Crystal record: Ba12AlZn2 (I4/m)

Ba12AlZn2 was modelled from Ba4Ga (I4/m) by replacing Ga by Al, then replacing 66.7% of the Al by Zn in an ordered pattern.

We optimised the atoms and lattice with plane-wave r2SCAN, keeping the symmetry. For comparison we relaxed it with the hybrid HSE06 and PBEsol.

Computing times, on virtual CPUs of a shared AMD EPYC server
Method | k-points | One run
r2SCAN | 4×4×4 | 70 s on 2 CPUs
PBEsol | 4×4×4 | 64 s on 1 CPU
r2SCAN+SOC | 4×4×4 | 80 s on 4 CPUs
HSE06 | 4×4×4 | 91 s on 12 CPUs
HSE12s | 4×4×4 | 92 s on 12 CPUs
One run is the wall time to compute the 15-atom cell from scratch, at fixed geometry with those k-points, plus any analysis of its bands, orbitals and charges, which differs between methods.

HSE06 tends to make a metal's bands too wide and its moments too large, so a GGA is often nearer to measurement. The density of states is a broadened average over interpolated bands, and can be 20% or more from the value at the Fermi level itself.

The crystal is tetragonal (I4/m). Its primitive cell in extended XYZ format, in Å:
15
Lattice="5.5115 -5.5115 6.3711 5.5115 5.5115 6.3711 -5.5115 5.5115 6.3711" pbc="T T T"
Zn 0 0 12.713
Zn 0 0 8.524
Al 0 0 4.247
Ba -0.684 8.304 10.619
Ba 4.863 2.791 8.483
Ba 4.863 2.791 12.754
Ba 0.684 2.719 10.619
Ba 6.16 -2.791 8.483
Ba 0.649 2.721 6.383
Ba 2.791 6.16 8.483
Ba 2.791 6.16 12.754
Ba 8.304 0.684 10.619
Ba 2.721 -0.649 6.383
Ba 2.719 -0.684 10.619
Ba -2.791 4.863 8.483

At 0 K, PBEsol finds no imaginary vibration at the zone centre, though the machine-learned potential PET-OMAD-S finds a vibration that is very soft or unstable.

Property | Method and value
Formation energy (eV/atom) | r2SCAN gives −0.081, HSE06 gives −0.069, PBEsol gives −0.067
Volume per atom (Å³) | r2SCAN gives 51.61, HSE06 gives 52.77, PBEsol gives 46.66
Bulk modulus (GPa) | PBEsol gives 12
Density of states within 0.4 eV of E_F (states/eV per atom) | r2SCAN gives 1.09, HSE06 gives 0.98, PBEsol gives 1.18
Shear modulus (GPa) | PBEsol gives 8

It has no band gap in r2SCAN, and the states at the Fermi level are mainly Ba d and Ba s. It has none in HSE06 or HSE12s either.